Relaxed structures: TiPd12Sn3

In TiPd12Sn3, one Sn atom in 6 (site 2 of 2) was replaced by Ga or Sb. All runs used one cell of 32 atoms, in which the atoms and the lattice relaxed.

TiPd12Sn3 (P4/mmm), relaxed in SOGGA (VASP):
{"group": "P4/mmm", "cell": {"a": 3.934, "c": 15.715}, "sites": [["Pd", "1c", 0.5, 0.5, 0], ["Pd", "1d", 0.5, 0.5, 0.5], ["Pd", "2h", 0.5, 0.5, 0.2462], ["Pd", "4i", 0, 0.5, 0.1183], ["Pd", "4i", 0, 0.5, 0.3731], ["Sn", "1b", 0, 0, 0.5], ["Sn", "2g", 0, 0, 0.2471], ["Ti", "1a", 0, 0, 0]]}

Ga substituting for Sn (site 2 of 2) in TiPd12Sn3 (P4/mmm), 1 in 6, relaxed in r2SCAN (our DFT code):
{"group": "I4mm", "cell": {"a": 5.61, "c": 31.605}, "sites": [["Ga", "2a", 0, 0, 0.1241], ["Pd", "4b", 0, 0.5, 0.0008], ["Pd", "4b", 0, 0.5, 0.123], ["Pd", "4b", 0, 0.5, 0.2494], ["Pd", "4b", 0, 0.5, 0.3772], ["Pd", "8c", 0.2473, 0.2473, 0.1851], ["Pd", "8c", 0.2475, 0.2475, 0.0603], ["Pd", "8c", 0.2494, 0.2494, 0.8131], ["Pd", "8c", 0.2496, 0.2496, 0.4414], ["Sn", "2a", 0, 0, 0.2491], ["Sn", "2a", 0, 0, 0.3758], ["Sn", "2a", 0, 0, 0.6237], ["Sn", "2a", 0, 0, 0.7477], ["Sn", "2a", 0, 0, 0.8763], ["Ti", "2a", 0, 0, 0.0008], ["Ti", "2a", 0, 0, 0.5022]]}

Ga substituting for Sn (site 2 of 2) in TiPd12Sn3 (P4/mmm), 1 in 6, relaxed in PBEsol (our DFT code):
{"group": "I4mm", "cell": {"a": 5.57, "c": 31.409}, "sites": [["Ga", "2a", 0, 0, 0.1239], ["Pd", "4b", 0, 0.5, 0.0008], ["Pd", "4b", 0, 0.5, 0.123], ["Pd", "4b", 0, 0.5, 0.2494], ["Pd", "4b", 0, 0.5, 0.3771], ["Pd", "8c", 0.2473, 0.2473, 0.1851], ["Pd", "8c", 0.2475, 0.2475, 0.0604], ["Pd", "8c", 0.2494, 0.2494, 0.8131], ["Pd", "8c", 0.2497, 0.2497, 0.4413], ["Sn", "2a", 0, 0, 0.2491], ["Sn", "2a", 0, 0, 0.376], ["Sn", "2a", 0, 0, 0.6236], ["Sn", "2a", 0, 0, 0.7478], ["Sn", "2a", 0, 0, 0.8764], ["Ti", "2a", 0, 0, 0.0009], ["Ti", "2a", 0, 0, 0.502]]}

Ga substituting for Sn (site 2 of 2) in TiPd12Sn3 (P4/mmm), 1 in 6, relaxed in SOGGA (VASP):
{"group": "I4mm", "cell": {"a": 5.548, "c": 31.282}, "sites": [["Ga", "2a", 0, 0, 0.1238], ["Pd", "4b", 0, 0.5, 0.0008], ["Pd", "4b", 0, 0.5, 0.1231], ["Pd", "4b", 0, 0.5, 0.2494], ["Pd", "4b", 0, 0.5, 0.377], ["Pd", "8c", 0.2473, 0.2473, 0.1851], ["Pd", "8c", 0.2475, 0.2475, 0.0604], ["Pd", "8c", 0.2494, 0.2494, 0.8131], ["Pd", "8c", 0.2497, 0.2497, 0.4412], ["Sn", "2a", 0, 0, 0.2492], ["Sn", "2a", 0, 0, 0.376], ["Sn", "2a", 0, 0, 0.6236], ["Sn", "2a", 0, 0, 0.7479], ["Sn", "2a", 0, 0, 0.8765], ["Ti", "2a", 0, 0, 0.0008], ["Ti", "2a", 0, 0, 0.502]]}

Sb substituting for Sn (site 2 of 2) in TiPd12Sn3 (P4/mmm), 1 in 6, relaxed in r2SCAN (our DFT code):
{"group": "I4mm", "cell": {"a": 5.624, "c": 31.805}, "sites": [["Pd", "4b", 0, 0.5, 0.123], ["Pd", "4b", 0, 0.5, 0.2499], ["Pd", "4b", 0, 0.5, 0.377], ["Pd", "4b", 0, 0.5, 0.4999], ["Pd", "8c", 0.2493, 0.2493, 0.6866], ["Pd", "8c", 0.2496, 0.2496, 0.5588], ["Pd", "8c", 0.2498, 0.2498, 0.3135], ["Pd", "8c", 0.2499, 0.2499, 0.941], ["Sb", "2a", 0, 0, 0.1241], ["Sn", "2a", 0, 0, 0.2504], ["Sn", "2a", 0, 0, 0.3766], ["Sn", "2a", 0, 0, 0.6235], ["Sn", "2a", 0, 0, 0.7507], ["Sn", "2a", 0, 0, 0.8764], ["Ti", "2a", 0, 0, 0.4995], ["Ti", "2a", 0, 0, 0.9995]]}

Sb substituting for Sn (site 2 of 2) in TiPd12Sn3 (P4/mmm), 1 in 6, relaxed in PBEsol (our DFT code):
{"group": "I4mm", "cell": {"a": 5.584, "c": 31.595}, "sites": [["Pd", "4b", 0, 0.5, 0], ["Pd", "4b", 0, 0.5, 0.1231], ["Pd", "4b", 0, 0.5, 0.2498], ["Pd", "4b", 0, 0.5, 0.3769], ["Pd", "8c", 0.2495, 0.2495, 0.6866], ["Pd", "8c", 0.2498, 0.2498, 0.3134], ["Pd", "8c", 0.2498, 0.2498, 0.559], ["Pd", "8c", 0.2499, 0.2499, 0.941], ["Sb", "2a", 0, 0, 0.1239], ["Sn", "2a", 0, 0, 0.2503], ["Sn", "2a", 0, 0, 0.3767], ["Sn", "2a", 0, 0, 0.6234], ["Sn", "2a", 0, 0, 0.7507], ["Sn", "2a", 0, 0, 0.8764], ["Ti", "2a", 0, 0, 0.4994], ["Ti", "2a", 0, 0, 0.9995]]}

Sb substituting for Sn (site 2 of 2) in TiPd12Sn3 (P4/mmm), 1 in 6, relaxed in SOGGA (VASP):
{"group": "I4mm", "cell": {"a": 5.562, "c": 31.459}, "sites": [["Pd", "4b", 0, 0.5, 0.0001], ["Pd", "4b", 0, 0.5, 0.1231], ["Pd", "4b", 0, 0.5, 0.2498], ["Pd", "4b", 0, 0.5, 0.3768], ["Pd", "8c", 0.2496, 0.2496, 0.6865], ["Pd", "8c", 0.2498, 0.2498, 0.3134], ["Pd", "8c", 0.2499, 0.2499, 0.9409], ["Pd", "8c", 0.2499, 0.2499, 0.5592], ["Sb", "2a", 0, 0, 0.1238], ["Sn", "2a", 0, 0, 0.2503], ["Sn", "2a", 0, 0, 0.3767], ["Sn", "2a", 0, 0, 0.6234], ["Sn", "2a", 0, 0, 0.7507], ["Sn", "2a", 0, 0, 0.8764], ["Ti", "2a", 0, 0, 0.4994], ["Ti", "2a", 0, 0, 0.9995]]}
